Relaxed structures: Zr6MnSn2

Hydrostatic pressure was applied to Zr6MnSn2. The atoms and the lattice relaxed at each pressure.

Zr6MnSn2 (P-62m), relaxed in PBEsol (our DFT code):
{"group": "P-62m", "cell": {"a": 7.904, "c": 3.456}, "sites": [["Mn", "1a", 0, 0, 0], ["Sn", "2d", "1/3", "2/3", 0.5], ["Zr", "3f", 0, 0.6097, 0], ["Zr", "3g", 0, 0.2421, 0.5]]}

Zr6MnSn2 (P-62m), relaxed in SOGGA11 (VASP):
{"group": "P-62m", "cell": {"a": 8.07, "c": 3.55}, "sites": [["Mn", "1a", 0, 0, 0], ["Sn", "2d", "1/3", "2/3", 0.5], ["Zr", "3f", 0, 0.6139, 0], ["Zr", "3g", 0, 0.2389, 0.5]]}

Zr6MnSn2 (P-62m), relaxed in HSE06 (our DFT code):
{"group": "P-62m", "cell": {"a": 8.066, "c": 3.414}, "sites": [["Mn", "1a", 0, 0, 0], ["Sn", "2d", "1/3", "2/3", 0.5], ["Zr", "3f", 0, 0.6122, 0], ["Zr", "3g", 0, 0.2403, 0.5]]}

Zr6MnSn2 (P-62m), at 2 GPa, relaxed in r2SCAN (our DFT code):
{"group": "P-62m", "cell": {"a": 7.957, "c": 3.468}, "sites": [["Mn", "1a", 0, 0, 0], ["Sn", "2d", "1/3", "2/3", 0.5], ["Zr", "3f", 0, 0.6091, 0], ["Zr", "3g", 0, 0.2419, 0.5]]}

Zr6MnSn2 (P-62m), at 2 GPa, relaxed in PBEsol (our DFT code):
{"group": "P-62m", "cell": {"a": 7.866, "c": 3.431}, "sites": [["Mn", "1a", 0, 0, 0], ["Sn", "2d", "1/3", "2/3", 0.5], ["Zr", "3f", 0, 0.6092, 0], ["Zr", "3g", 0, 0.2429, 0.5]]}

Zr6MnSn2 (P-62m), at 2 GPa, relaxed in SOGGA11 (VASP):
{"group": "P-62m", "cell": {"a": 8.022, "c": 3.517}, "sites": [["Mn", "1a", 0, 0, 0], ["Sn", "2d", "1/3", "2/3", 0.5], ["Zr", "3f", 0, 0.6131, 0], ["Zr", "3g", 0, 0.2401, 0.5]]}

Zr6MnSn2 (P-62m), at 2 GPa, relaxed in HSE06 (our DFT code):
{"group": "P-62m", "cell": {"a": 8.013, "c": 3.399}, "sites": [["Mn", "1a", 0, 0, 0], ["Sn", "2d", "1/3", "2/3", 0.5], ["Zr", "3f", 0, 0.6112, 0], ["Zr", "3g", 0, 0.2411, 0.5]]}

Zr6MnSn2 (P-62m), at 4 GPa, relaxed in r2SCAN (our DFT code):
{"group": "P-62m", "cell": {"a": 7.918, "c": 3.446}, "sites": [["Mn", "1a", 0, 0, 0], ["Sn", "2d", "1/3", "2/3", 0.5], ["Zr", "3f", 0, 0.6087, 0], ["Zr", "3g", 0, 0.2425, 0.5]]}

Zr6MnSn2 (P-62m), at 4 GPa, relaxed in PBEsol (our DFT code):
{"group": "P-62m", "cell": {"a": 7.83, "c": 3.408}, "sites": [["Mn", "1a", 0, 0, 0], ["Sn", "2d", "1/3", "2/3", 0.5], ["Zr", "3f", 0, 0.6089, 0], ["Zr", "3g", 0, 0.2436, 0.5]]}

Zr6MnSn2 (P-62m), at 4 GPa, relaxed in SOGGA11 (VASP):
{"group": "P-62m", "cell": {"a": 7.98, "c": 3.485}, "sites": [["Mn", "1a", 0, 0, 0], ["Sn", "2d", "1/3", "2/3", 0.5], ["Zr", "3f", 0, 0.6124, 0], ["Zr", "3g", 0, 0.241, 0.5]]}

Zr6MnSn2 (P-62m), at 4 GPa, relaxed in HSE06 (our DFT code):
{"group": "P-62m", "cell": {"a": 7.966, "c": 3.384}, "sites": [["Mn", "1a", 0, 0, 0], ["Sn", "2d", "1/3", "2/3", 0.5], ["Zr", "3f", 0, 0.6104, 0], ["Zr", "3g", 0, 0.2417, 0.5]]}

Zr6MnSn2 (P-62m), at 6 GPa, relaxed in r2SCAN (our DFT code):
{"group": "P-62m", "cell": {"a": 7.882, "c": 3.424}, "sites": [["Mn", "1a", 0, 0, 0], ["Sn", "2d", "1/3", "2/3", 0.5], ["Zr", "3f", 0, 0.6084, 0], ["Zr", "3g", 0, 0.2432, 0.5]]}

Zr6MnSn2 (P-62m), at 6 GPa, relaxed in PBEsol (our DFT code):
{"group": "P-62m", "cell": {"a": 7.797, "c": 3.387}, "sites": [["Mn", "1a", 0, 0, 0], ["Sn", "2d", "1/3", "2/3", 0.5], ["Zr", "3f", 0, 0.6086, 0], ["Zr", "3g", 0, 0.2442, 0.5]]}

Zr6MnSn2 (P-62m), at 6 GPa, relaxed in SOGGA11 (VASP):
{"group": "P-62m", "cell": {"a": 7.94, "c": 3.456}, "sites": [["Mn", "1a", 0, 0, 0], ["Sn", "2d", "1/3", "2/3", 0.5], ["Zr", "3f", 0, 0.6119, 0], ["Zr", "3g", 0, 0.2419, 0.5]]}

Zr6MnSn2 (P-62m), at 6 GPa, relaxed in HSE06 (our DFT code):
{"group": "P-62m", "cell": {"a": 7.923, "c": 3.369}, "sites": [["Mn", "1a", 0, 0, 0], ["Sn", "2d", "1/3", "2/3", 0.5], ["Zr", "3f", 0, 0.6098, 0], ["Zr", "3g", 0, 0.2423, 0.5]]}

Zr6MnSn2 (P-62m), at 8 GPa, relaxed in r2SCAN (our DFT code):
{"group": "P-62m", "cell": {"a": 7.849, "c": 3.403}, "sites": [["Mn", "1a", 0, 0, 0], ["Sn", "2d", "1/3", "2/3", 0.5], ["Zr", "3f", 0, 0.6082, 0], ["Zr", "3g", 0, 0.2437, 0.5]]}

Zr6MnSn2 (P-62m), at 8 GPa, relaxed in PBEsol (our DFT code):
{"group": "P-62m", "cell": {"a": 7.765, "c": 3.366}, "sites": [["Mn", "1a", 0, 0, 0], ["Sn", "2d", "1/3", "2/3", 0.5], ["Zr", "3f", 0, 0.6084, 0], ["Zr", "3g", 0, 0.2448, 0.5]]}

Zr6MnSn2 (P-62m), at 8 GPa, relaxed in SOGGA11 (VASP):
{"group": "P-62m", "cell": {"a": 7.903, "c": 3.429}, "sites": [["Mn", "1a", 0, 0, 0], ["Sn", "2d", "1/3", "2/3", 0.5], ["Zr", "3f", 0, 0.6115, 0], ["Zr", "3g", 0, 0.2427, 0.5]]}

Zr6MnSn2 (P-62m), at 8 GPa, relaxed in HSE06 (our DFT code):
{"group": "P-62m", "cell": {"a": 7.885, "c": 3.352}, "sites": [["Mn", "1a", 0, 0, 0], ["Sn", "2d", "1/3", "2/3", 0.5], ["Zr", "3f", 0, 0.6093, 0], ["Zr", "3g", 0, 0.2429, 0.5]]}
